Relaxed structures: RhF3

In RhF3, every Rh atom was replaced by Al, Fe or Co. Each began in the structure of RhF3, and the atoms and the lattice relaxed within its symmetry.

FeF3 (R-3c), spin-polarized, not the ground state, relaxed in PBE (VASP) (doubtful):
{"group": "R-3c", "cell": {"a": 5.258, "c": 13.584}, "sites": [["F", "18e", 0, 0.4016, 0.75], ["Fe", "6b", 0, 0, 0]]}

AlF3 (R-3c), held on the lattice of RhF3, relaxed in PBE (VASP):
{"group": "R-3c", "cell": {"a": 4.998, "c": 13.767}, "sites": [["Al", "6b", 0, 0, 0], ["F", "18e", 0, 0.4605, 0.25]]}
